Relaxed structures: AlCu

In AlCu, one Al atom in 16 was replaced by Zn or Sn. All runs used one cell of 32 atoms, in which the atoms and the lattice relaxed.

Sn substituting for Al in AlCu (R-3m), 1 in 16, relaxed in PBEsol (VASP):
{"group": "R-3m", "cell": {"a": 11.127, "c": 12.195}, "sites": [["Al", "9e", 0, 0.5, 0], ["Al", "18f", 0, 0.2565, 0], ["Al", "18h", 0.0828, 0.1656, 0.668], ["Cu", "3b", 0, 0, 0.5], ["Cu", "9d", 0, 0.5, 0.5], ["Cu", "18g", 0, 0.2466, 0.5], ["Cu", "18h", 0.089, 0.178, 0.1691], ["Sn", "3a", 0, 0, 0]]}
